Relaxed structures: TiO2

The crystal structure of TiO2 was changed from anatase to C2/m or rutile. The composition was held, and the atoms and the lattice relaxed within each structure's symmetry.

TiO2 (C2/m), relaxed in BEEF-vdW (VASP):
{"group": "C2/m", "cell": {"a": 12.319, "b": 3.761, "c": 6.671, "beta": 107.02}, "sites": [["O", "4i", 0.0581, 0, 0.8702], ["O", "4i", 0.1318, 0, 0.5033], ["O", "4i", 0.1389, 0.5, 0.207], ["O", "4i", 0.2353, 0.5, 0.844], ["Ti", "4i", 0.1004, 0, 0.2108], ["Ti", "4i", 0.1931, 0, 0.7798]]}

TiO2 (C2/m), relaxed in vdW-DF-cx (SIESTA):
{"group": "C2/m", "cell": {"a": 12.202, "b": 3.738, "c": 6.555, "beta": 107.0}, "sites": [["O", "4i", 0.0585, 0, 0.8704], ["O", "4i", 0.1328, 0, 0.5035], ["O", "4i", 0.138, 0.5, 0.2047], ["O", "4i", 0.2359, 0.5, 0.8491], ["Ti", "4i", 0.1007, 0, 0.2092], ["Ti", "4i", 0.1947, 0, 0.784]]}

TiO2 (P42/mnm), relaxed in BEEF-vdW (VASP):
{"group": "P4_2/mnm", "cell": {"a": 4.658, "c": 2.978}, "sites": [["O", "4f", 0.1949, 0.8051, 0.5], ["Ti", "2a", 0, 0, 0]]}
